Relaxed structures: Li7Mn5O12

In Li7Mn5O12, one Mn atom in 10 (site 1 of 3) was replaced by Cr, Fe or Ru. All runs used one cell of 48 atoms, in which the atoms and the lattice relaxed.

Li7Mn5O12 (P2/m), spin-polarized, relaxed in PBEsol:
{"group": "P2/m", "cell": {"a": 4.86, "b": 8.432, "c": 5.007, "beta": 108.84}, "sites": [["Li", "1e", 0.5, 0.5, 0], ["Li", "1f", 0, 0.5, 0.5], ["Li", "1g", 0.5, 0, 0.5], ["Li", "2k", 0, 0.1703, 0.5], ["Li", "2l", 0.5, 0.343, 0.5], ["Mn", "1a", 0, 0, 0], ["Mn", "2i", 0, 0.3379, 0], ["Mn", "2j", 0.5, 0.17, 0], ["O", "2m", 0.2619, 0, 0.7749], ["O", "2n", 0.225, 0.5, 0.2318], ["O", "4o", 0.2427, 0.1672, 0.2243], ["O", "4o", 0.249, 0.3227, 0.7742]]}

Li7Mn5O12 (P2/m), spin-polarized, relaxed in r2SCAN (doubtful):
{"group": "P2/m", "cell": {"a": 5.17, "b": 8.432, "c": 5.229, "beta": 113.6}, "sites": [["Li", "1e", 0.5, 0.5, 0], ["Li", "1f", 0, 0.5, 0.5], ["Li", "1g", 0.5, 0, 0.5], ["Li", "2j", 0.5, 0.1672, 0], ["Li", "2l", 0.5, 0.3386, 0.5], ["Mn", "1a", 0, 0, 0], ["Mn", "2i", 0, 0.335, 0], ["Mn", "2k", 0, 0.1705, 0.5], ["O", "2m", 0.2319, 0, 0.7242], ["O", "2n", 0.2365, 0.5, 0.2196], ["O", "4o", 0.2071, 0.3269, 0.7649], ["O", "4o", 0.2369, 0.1692, 0.2235]]}

Cr substituting for Mn (site 1 of 3) in Li7Mn5O12 (P2/m), 1 in 10, spin-polarized, relaxed in PBEsol:
{"group": "P2/m", "cell": {"a": 5.747, "b": 8.455, "c": 8.05, "beta": 91.55}, "sites": [["Cr", "1a", 0, 0, 0], ["Li", "1c", 0, 0, 0.5], ["Li", "1d", 0.5, 0, 0], ["Li", "2j", 0.5, 0.3415, 0], ["Li", "2k", 0, 0.3437, 0.5], ["Li", "2n", 0.25, 0.5, 0.7498], ["Li", "2n", 0.2517, 0.5, 0.2495], ["Li", "4o", 0.2475, 0.1709, 0.7501], ["Mn", "1g", 0.5, 0, 0.5], ["Mn", "2i", 0, 0.3412, 0], ["Mn", "2l", 0.5, 0.3385, 0.5], ["Mn", "4o", 0.2537, 0.1718, 0.2526], ["O", "2m", 0.0244, 0, 0.2454], ["O", "2m", 0.4837, 0, 0.257], ["O", "2n", 0.2316, 0.5, 0.9958], ["O", "2n", 0.2719, 0.5, 0.5033], ["O", "4o", 0.0142, 0.3237, 0.2373], ["O", "4o", 0.2342, 0.1696, 0.0117], ["O", "4o", 0.2669, 0.1672, 0.4917], ["O", "4o", 0.4907, 0.3226, 0.2629]]}

Cr substituting for Mn (site 1 of 3) in Li7Mn5O12 (P2/m), 1 in 10, spin-polarized, relaxed in r2SCAN (doubtful):
{"group": "P2/m", "cell": {"a": 5.699, "b": 8.463, "c": 8.63, "beta": 90.66}, "sites": [["Cr", "1a", 0, 0, 0], ["Li", "1c", 0, 0, 0.5], ["Li", "1d", 0.5, 0, 0], ["Li", "2j", 0.5, 0.3395, 0], ["Li", "2k", 0, 0.3378, 0.5], ["Li", "2n", 0.2493, 0.5, 0.2496], ["Li", "2n", 0.2505, 0.5, 0.7496], ["Li", "4o", 0.2515, 0.1695, 0.2463], ["Mn", "1g", 0.5, 0, 0.5], ["Mn", "2i", 0, 0.3358, 0], ["Mn", "2l", 0.5, 0.3347, 0.5], ["Mn", "4o", 0.2516, 0.1715, 0.7544], ["O", "2m", 0.021, 0, 0.7684], ["O", "2m", 0.4767, 0, 0.7556], ["O", "2n", 0.2281, 0.5, 0.0085], ["O", "2n", 0.2735, 0.5, 0.492], ["O", "4o", 0.0153, 0.327, 0.7763], ["O", "4o", 0.2328, 0.1741, 0.0073], ["O", "4o", 0.2685, 0.1678, 0.4936], ["O", "4o", 0.487, 0.3268, 0.7216]]}

Fe substituting for Mn (site 1 of 3) in Li7Mn5O12 (P2/m), 1 in 10, spin-polarized, relaxed in PBEsol (doubtful: the run may have ended in a false, metastable or unconverged electronic or spin state):
{"group": "P2/m", "cell": {"a": 5.753, "b": 8.463, "c": 8.064, "beta": 91.68}, "sites": [["Fe", "1a", 0, 0, 0], ["Li", "1c", 0, 0, 0.5], ["Li", "1d", 0.5, 0, 0], ["Li", "2j", 0.5, 0.3412, 0], ["Li", "2k", 0, 0.3426, 0.5], ["Li", "2n", 0.2502, 0.5, 0.2493], ["Li", "2n", 0.2513, 0.5, 0.7506], ["Li", "4o", 0.2489, 0.1697, 0.7517], ["Mn", "1g", 0.5, 0, 0.5], ["Mn", "2i", 0, 0.3365, 0], ["Mn", "2l", 0.5, 0.3385, 0.5], ["Mn", "4o", 0.2508, 0.1702, 0.2503], ["O", "2m", 0.0244, 0, 0.2559], ["O", "2m", 0.4824, 0, 0.2575], ["O", "2n", 0.2251, 0.5, 0.9966], ["O", "2n", 0.2715, 0.5, 0.5037], ["O", "4o", 0.0127, 0.3222, 0.237], ["O", "4o", 0.2444, 0.1772, 0.0117], ["O", "4o", 0.269, 0.168, 0.4906], ["O", "4o", 0.4884, 0.3232, 0.2648]]}

Ru substituting for Mn (site 1 of 3) in Li7Mn5O12 (P2/m), 1 in 10, spin-polarized, relaxed in PBEsol:
{"group": "P2/m", "cell": {"a": 5.756, "b": 8.472, "c": 8.07, "beta": 91.52}, "sites": [["Li", "1c", 0, 0, 0.5], ["Li", "1d", 0.5, 0, 0], ["Li", "2j", 0.5, 0.3439, 0], ["Li", "2k", 0, 0.3427, 0.5], ["Li", "2n", 0.2482, 0.5, 0.7497], ["Li", "2n", 0.2491, 0.5, 0.2501], ["Li", "4o", 0.2494, 0.1704, 0.7487], ["Mn", "1g", 0.5, 0, 0.5], ["Mn", "2i", 0, 0.3368, 0], ["Mn", "2l", 0.5, 0.3396, 0.5], ["Mn", "4o", 0.2535, 0.1709, 0.2519], ["O", "2m", 0.0261, 0, 0.2547], ["O", "2m", 0.4834, 0, 0.2571], ["O", "2n", 0.2254, 0.5, 0.9967], ["O", "2n", 0.2707, 0.5, 0.5034], ["O", "4o", 0.0122, 0.3221, 0.2368], ["O", "4o", 0.2438, 0.1765, 0.0124], ["O", "4o", 0.2686, 0.1679, 0.491], ["O", "4o", 0.4892, 0.3236, 0.2643], ["Ru", "1a", 0, 0, 0]]}

Ru substituting for Mn (site 1 of 3) in Li7Mn5O12 (P2/m), 1 in 10, spin-polarized, relaxed in r2SCAN (doubtful):
{"group": "P2/m", "cell": {"a": 5.715, "b": 8.488, "c": 8.612, "beta": 90.47}, "sites": [["Li", "1c", 0, 0, 0.5], ["Li", "1d", 0.5, 0, 0], ["Li", "2j", 0.5, 0.3424, 0], ["Li", "2k", 0, 0.3375, 0.5], ["Li", "2n", 0.2495, 0.5, 0.2498], ["Li", "2n", 0.2497, 0.5, 0.7488], ["Li", "4o", 0.2532, 0.1713, 0.2481], ["Mn", "1g", 0.5, 0, 0.5], ["Mn", "2i", 0, 0.3363, 0], ["Mn", "2l", 0.5, 0.3347, 0.5], ["Mn", "4o", 0.2508, 0.1717, 0.7557], ["O", "2m", 0.0177, 0, 0.7606], ["O", "2m", 0.4744, 0, 0.7577], ["O", "2n", 0.2275, 0.5, 0.0083], ["O", "2n", 0.2742, 0.5, 0.4919], ["O", "4o", 0.0149, 0.3264, 0.7754], ["O", "4o", 0.2395, 0.18, 0.0077], ["O", "4o", 0.2699, 0.1678, 0.4937], ["O", "4o", 0.4859, 0.3269, 0.7219], ["Ru", "1a", 0, 0, 0]]}
